Triclinic ZnCd3Sb4P4 from first principles

ZnCd3Sb4P4 was modelled from CdSbP (C2) by replacing 25% of the Cd by Zn in an ordered pattern.

The geometry is from r2SCAN (our DFT code, 500 eV cutoff). Single-point runs followed with the hybrid HSE06 (VASP). Values from PBEsol (our DFT code) follow a separate relaxation.

Computing times, on virtual CPUs of a shared AMD EPYC server
Method | k-points | One run
r2SCAN (our DFT code) | 4×4×3 | 2 min on 1 CPU
PBEsol (our DFT code) | 4×4×3 | 91 s on 1 CPU
r2SCAN+SOC (our DFT code) | 4×4×3 | 2.7 min on 2 CPUs
HSE06 (VASP) | 3×2×2 | not given
HSEsol (VASP) | 3×2×2 | not given
One run is the wall time to compute the 12-atom cell from scratch, at fixed geometry with those k-points, plus any analysis of its bands, orbitals and charges, which differs between methods.

Spin-orbit coupling is left out of the properties listed below, though the crystal holds Sb. The formation energy's elemental references include orthorhombic P.

data_ZnCd3Sb4P4
_symmetry_space_group_name_H-M 'P1'
_symmetry_Int_Tables_number 1
_cell_length_a 6.124
_cell_length_b 6.311
_cell_length_c 9.039
_cell_angle_alpha 107.57
_cell_angle_beta 106.21
_cell_angle_gamma 98.51
loop_
_atom_site_label
_atom_site_fract_x
_atom_site_fract_y
_atom_site_fract_z
P1 0.4697 0.8324 0.1898
P2 0.9769 0.837 0.7035
P3 0.9501 0.168 0.672
P4 0.4334 0.1622 0.1583
Zn1 0.007 0.9996 0.9974
Cd1 0.4978 0.0007 0.5006
Cd2 0.3005 0.4935 0.9042
Cd3 0.7885 0.5068 0.3995
Sb1 0.6398 0.2093 0.9579
Sb2 0.1207 0.2205 0.4559
Sb3 0.8798 0.7915 0.2014
Sb4 0.3812 0.7787 0.7111

Property | r2SCAN | HSE06 | PBEsol
Band gap (eV) | 0.39 | 0.67 | 0.00
Formation energy (eV/atom) | −0.064 | n/a | −0.001
Volume per atom (Å³) | 25.78 | n/a | 24.65
Bulk modulus (GPa) | n/a | n/a | 40
Harmonic-mean electron mass (m_e) | 0.212 | n/a | n/a

In r2SCAN the valence edge is mainly Sb p.

At 0 K, r2SCAN finds no imaginary vibration at the zone centre.